Crystal record: BaMg2CuIn (I4mm)

This crystal was built from BaMg2AgIn (I4mm) by replacing Ag by Cu.

VASP relaxed the cell in PBEsol, with PBE PAW potentials (Mg, Cu, In_d, Ba_sv_GW), a 520 eV cutoff, Gaussian smearing of 0.1 eV. That geometry also served for the hybrid HSE06 (VASP). A copy was also relaxed with the machine-learned potential MACE-MPA-0.

Computing times, on virtual CPUs of a shared Intel Xeon server
Method | k-points | One run
PBEsol (VASP) | 9×9×9 | 3.2 min on 1 CPU
r2SCAN (VASP) | 9×9×9 | 9.6 min on 2 CPUs
HSE06 (VASP) | 8×8×8 | 14 min on 16 CPUs
MACE-MPA-0 | n/a | under 1 s on 1 CPU
One run is the wall time to compute the 5-atom cell from scratch, at fixed geometry with those k-points, plus any analysis of its bands, orbitals and charges, which differs between methods. HSE06 (VASP) takes its exact exchange from every second k-point along each axis.

HSE06 tends to make a metal's bands too wide and its moments too large, so a GGA is often nearer to measurement. The density of states is a broadened average over interpolated bands, and can be 20% or more from the value at the Fermi level itself.

The crystal is tetragonal (I4mm). Its primitive cell in extended XYZ format, in Å:
5
Lattice="2.3106 -2.3106 -6.0977 2.3106 2.3106 -6.0977 4.6212 0 0" pbc="T T T"
Mg 2.311 0 -3.177
Mg 6.932 0 -9.275
Cu 4.621 0 -4.702
In 4.621 0 -7.385
Ba 4.621 0 -12.159

At 0 K, MACE-MPA-0 finds no imaginary vibration in a supercell of 40 atoms.

Property | PBEsol | HSE06 | MACE-MPA-0
Formation energy (eV/atom) | −0.151 | n/a | −0.167
Volume per atom (Å³) | 26.04 | n/a | 27.35
Bulk modulus (GPa) | n/a | n/a | 32
Density of states within 0.4 eV of E_F (states/eV per atom) | 0.75 | 0.60 | n/a

It has no band gap in PBEsol. It has none in HSE06 either.